Relaxed structures: BiVO4

One point defect at a time was put into BiVO4: V vacancy; Bi vacancy. The perfect cell has 36 atoms. Its lattice was held, and the atoms relaxed.

BiVO4 (I41/amd), relaxed in PBE (Quantum ESPRESSO):
{"group": "I4_1/amd", "origin": 2, "cell": {"a": 7.398, "c": 6.473}, "sites": [["Bi", "4b", 0, 0.25, 0.375], ["O", "16h", 0, 0.0695, 0.7058], ["V", "4a", 0, 0.25, 0.875]]}

A neutral V vacancy in BiVO4 (I41/amd), 36-atom cell, spin-polarized, relaxed in PBE (Quantum ESPRESSO):
35
Lattice="-7.3979 0 0 0 -7.3979 0 3.6989 -3.6989 9.7096" pbc="T T T"
V -3.764 -3.623 0.013
Bi -0.192 -0.054 0.025
O -5.533 -7.358 0.244
O -2.201 -7.405 0.488
O -5.146 -3.631 0.988
O -2.479 -3.598 1.223
Bi -0.044 -3.656 1.611
O -0.102 -1.224 2.006
O -0.074 -5.956 2.228
O -3.693 -1.498 2.74
O -3.744 -5.565 2.982
V -0.08 -7.334 3.21
Bi -3.642 -3.508 3.203
O -6.009 -3.548 3.631
O -1.332 -3.598 3.781
O -1.398 -7.393 4.32
O 1.284 -7.429 4.267
Bi -3.749 -7.257 4.396
V 0.095 -3.652 4.837
O -3.694 -2.69 5.213
O -3.627 -5.402 5.73
O 0.215 -5.067 5.72
O 0.183 -2.355 5.98
Bi 0.106 -7.5 6.466
V -3.492 -3.904 6.468
O 2.365 -7.58 6.94
O -2.323 -7.612 7.222
O -1.996 -3.753 7.206
O 2.69 -3.711 7.722
V -3.743 -7.494 8.095
Bi -0.139 -3.653 8.542
O -0.002 -6.002 8.615
O 0.04 -8.684 8.665
O -3.804 -6.07 9.154
O -3.854 -8.789 9.298

A neutral Bi vacancy in BiVO4 (I41/amd), 36-atom cell, spin-polarized, relaxed in PBE (Quantum ESPRESSO):
{"group": "I-4m2", "cell": {"a": 7.398, "c": 19.419}, "sites": [["Bi", "2c", 0, 0.5, 0.25], ["Bi", "4e", 0, 0, 0.3318], ["Bi", "4f", 0, 0.5, 0.572], ["O", "8i", 0, 0.1804, 0.2248], ["O", "8i", 0, 0.1805, 0.5564], ["O", "8i", 0, 0.1884, 0.8836], ["O", "8i", 0, 0.3161, 0.3571], ["O", "8i", 0, 0.3173, 0.6944], ["O", "8i", 0, 0.3241, 0.0286], ["V", "2b", 0, 0, 0.5], ["V", "2d", 0, 0.5, 0.75], ["V", "4e", 0, 0, 0.1665], ["V", "4f", 0, 0.5, 0.0845]]}
